Relaxed structures: CdZn7Se2Te6

Biaxial strain was applied to CdZn7Se2Te6 in the (010) plane. Positive strain is tensile. Indices refer to the conventional cell of the ordered crystal (Pmm2). On the tetragonal axes of the simpler crystal in which Zn and Cd aren't told apart, (010) is of the type {100}. The atoms and the rest of the lattice relaxed, so that the only stress is the imposed one.

CdZn7Se2Te6 (Pmm2), -1.6% biaxial strain in the (010) plane, relaxed in r2SCAN:
{"group": "Pmm2", "cell": {"a": 4.217, "b": 8.691, "c": 11.9}, "sites": [["Cd", "1b", 0, 0.5, 0.7579], ["Se", "1c", 0.5, 0, 0.1279], ["Se", "1d", 0.5, 0.5, 0.1244], ["Te", "1c", 0.5, 0, 0.6237], ["Te", "1d", 0.5, 0.5, 0.6076], ["Te", "2g", 0, 0.2389, 0.8913], ["Te", "2g", 0, 0.2483, 0.3614], ["Zn", "1a", 0, 0, 0.2371], ["Zn", "1a", 0, 0, 0.756], ["Zn", "1b", 0, 0.5, 0.2371], ["Zn", "2h", 0.5, 0.2447, 0.4913], ["Zn", "2h", 0.5, 0.2471, 0.0202]]}

CdZn7Se2Te6 (Pmm2), -1.6% biaxial strain in the (010) plane, relaxed in PBEsol:
{"group": "Pmm2", "cell": {"a": 4.186, "b": 8.629, "c": 11.803}, "sites": [["Cd", "1b", 0, 0.5, 0.7578], ["Se", "1c", 0.5, 0, 0.1275], ["Se", "1d", 0.5, 0.5, 0.1245], ["Te", "1c", 0.5, 0, 0.6238], ["Te", "1d", 0.5, 0.5, 0.6077], ["Te", "2g", 0, 0.2392, 0.8909], ["Te", "2g", 0, 0.2483, 0.3615], ["Zn", "1a", 0, 0, 0.2371], ["Zn", "1a", 0, 0, 0.756], ["Zn", "1b", 0, 0.5, 0.2374], ["Zn", "2h", 0.5, 0.2445, 0.4916], ["Zn", "2h", 0.5, 0.2475, 0.0201]]}

CdZn7Se2Te6 (Pmm2), -0.8% biaxial strain in the (010) plane, relaxed in r2SCAN:
{"group": "Pmm2", "cell": {"a": 4.251, "b": 8.636, "c": 11.996}, "sites": [["Cd", "1b", 0, 0.5, 0.7565], ["Se", "1c", 0.5, 0, 0.1284], ["Se", "1d", 0.5, 0.5, 0.1252], ["Te", "1c", 0.5, 0, 0.6246], ["Te", "1d", 0.5, 0.5, 0.6081], ["Te", "2g", 0, 0.2393, 0.8918], ["Te", "2g", 0, 0.2481, 0.3621], ["Zn", "1a", 0, 0, 0.2365], ["Zn", "1a", 0, 0, 0.7557], ["Zn", "1b", 0, 0.5, 0.2368], ["Zn", "2h", 0.5, 0.2444, 0.4907], ["Zn", "2h", 0.5, 0.2472, 0.0194]]}

CdZn7Se2Te6 (Pmm2), -0.8% biaxial strain in the (010) plane, relaxed in PBEsol:
{"group": "Pmm2", "cell": {"a": 4.22, "b": 8.573, "c": 11.899}, "sites": [["Cd", "1b", 0, 0.5, 0.7565], ["Se", "1c", 0.5, 0, 0.1281], ["Se", "1d", 0.5, 0.5, 0.1253], ["Te", "1c", 0.5, 0, 0.6246], ["Te", "1d", 0.5, 0.5, 0.6084], ["Te", "2g", 0, 0.2394, 0.8914], ["Te", "2g", 0, 0.2482, 0.3624], ["Zn", "1a", 0, 0, 0.2365], ["Zn", "1a", 0, 0, 0.7555], ["Zn", "1b", 0, 0.5, 0.237], ["Zn", "2h", 0.5, 0.2442, 0.491], ["Zn", "2h", 0.5, 0.2476, 0.0193]]}

CdZn7Se2Te6 (Pmm2), +0.8% biaxial strain in the (010) plane, relaxed in r2SCAN:
{"group": "Pmm2", "cell": {"a": 4.32, "b": 8.536, "c": 12.19}, "sites": [["Cd", "1b", 0, 0.5, 0.754], ["Se", "1c", 0.5, 0, 0.1293], ["Se", "1d", 0.5, 0.5, 0.1266], ["Te", "1c", 0.5, 0, 0.6259], ["Te", "1d", 0.5, 0.5, 0.6091], ["Te", "2g", 0, 0.24, 0.8927], ["Te", "2g", 0, 0.2479, 0.3635], ["Zn", "1a", 0, 0, 0.2356], ["Zn", "1a", 0, 0, 0.7552], ["Zn", "1b", 0, 0.5, 0.2364], ["Zn", "2h", 0.5, 0.2439, 0.4897], ["Zn", "2h", 0.5, 0.2474, 0.018]]}

CdZn7Se2Te6 (Pmm2), +0.8% biaxial strain in the (010) plane, relaxed in PBEsol:
{"group": "Pmm2", "cell": {"a": 4.288, "b": 8.469, "c": 12.091}, "sites": [["Cd", "1b", 0, 0.5, 0.7541], ["Se", "1c", 0.5, 0, 0.1291], ["Se", "1d", 0.5, 0.5, 0.1267], ["Te", "1c", 0.5, 0, 0.626], ["Te", "1d", 0.5, 0.5, 0.6095], ["Te", "2g", 0, 0.24, 0.8924], ["Te", "2g", 0, 0.248, 0.3638], ["Zn", "1a", 0, 0, 0.2356], ["Zn", "1a", 0, 0, 0.7548], ["Zn", "1b", 0, 0.5, 0.2365], ["Zn", "2h", 0.5, 0.2438, 0.4899], ["Zn", "2h", 0.5, 0.2476, 0.0178]]}

CdZn7Se2Te6 (Pmm2), +1.6% biaxial strain in the (010) plane, relaxed in r2SCAN:
{"group": "Pmm2", "cell": {"a": 4.354, "b": 8.49, "c": 12.286}, "sites": [["Cd", "1b", 0, 0.5, 0.7529], ["Se", "1c", 0.5, 0, 0.1296], ["Se", "1d", 0.5, 0.5, 0.1272], ["Te", "1c", 0.5, 0, 0.6265], ["Te", "1d", 0.5, 0.5, 0.6095], ["Te", "2g", 0, 0.2404, 0.8931], ["Te", "2g", 0, 0.2478, 0.3641], ["Zn", "1a", 0, 0, 0.2352], ["Zn", "1a", 0, 0, 0.7551], ["Zn", "1b", 0, 0.5, 0.2363], ["Zn", "2h", 0.5, 0.2437, 0.4892], ["Zn", "2h", 0.5, 0.2475, 0.0174]]}

CdZn7Se2Te6 (Pmm2), +1.6% biaxial strain in the (010) plane, relaxed in PBEsol:
{"group": "Pmm2", "cell": {"a": 4.322, "b": 8.422, "c": 12.187}, "sites": [["Cd", "1b", 0, 0.5, 0.753], ["Se", "1c", 0.5, 0, 0.1295], ["Se", "1d", 0.5, 0.5, 0.1272], ["Te", "1c", 0.5, 0, 0.6266], ["Te", "1d", 0.5, 0.5, 0.61], ["Te", "2g", 0, 0.2404, 0.8928], ["Te", "2g", 0, 0.2479, 0.3645], ["Zn", "1a", 0, 0, 0.2352], ["Zn", "1a", 0, 0, 0.7546], ["Zn", "1b", 0, 0.5, 0.2362], ["Zn", "2h", 0.5, 0.2436, 0.4894], ["Zn", "2h", 0.5, 0.2477, 0.0171]]}

CdZn7Se2Te6 (Pmm2), +1.6% biaxial strain in the (010) plane, other dimensions held, relaxed in r2SCAN:
{"group": "Pmm2", "cell": {"a": 4.354, "b": 8.584, "c": 12.286}, "sites": [["Cd", "1b", 0, 0.5, 0.7539], ["Se", "1c", 0.5, 0, 0.1293], ["Se", "1d", 0.5, 0.5, 0.1266], ["Te", "1c", 0.5, 0, 0.6259], ["Te", "1d", 0.5, 0.5, 0.6094], ["Te", "2g", 0, 0.2401, 0.8926], ["Te", "2g", 0, 0.248, 0.3637], ["Zn", "1a", 0, 0, 0.2359], ["Zn", "1a", 0, 0, 0.7552], ["Zn", "1b", 0, 0.5, 0.2365], ["Zn", "2h", 0.5, 0.2443, 0.4897], ["Zn", "2h", 0.5, 0.2472, 0.0178]]}

CdZn7Se2Te6 (Pmm2), +1.6% biaxial strain in the (010) plane, other dimensions held, relaxed in PBEsol:
{"group": "Pmm2", "cell": {"a": 4.322, "b": 8.519, "c": 12.187}, "sites": [["Cd", "1b", 0, 0.5, 0.7539], ["Se", "1c", 0.5, 0, 0.1292], ["Se", "1d", 0.5, 0.5, 0.1266], ["Te", "1c", 0.5, 0, 0.6259], ["Te", "1d", 0.5, 0.5, 0.6098], ["Te", "2g", 0, 0.2402, 0.8923], ["Te", "2g", 0, 0.2481, 0.364], ["Zn", "1a", 0, 0, 0.2359], ["Zn", "1a", 0, 0, 0.7548], ["Zn", "1b", 0, 0.5, 0.2365], ["Zn", "2h", 0.5, 0.2442, 0.4899], ["Zn", "2h", 0.5, 0.2474, 0.0175]]}
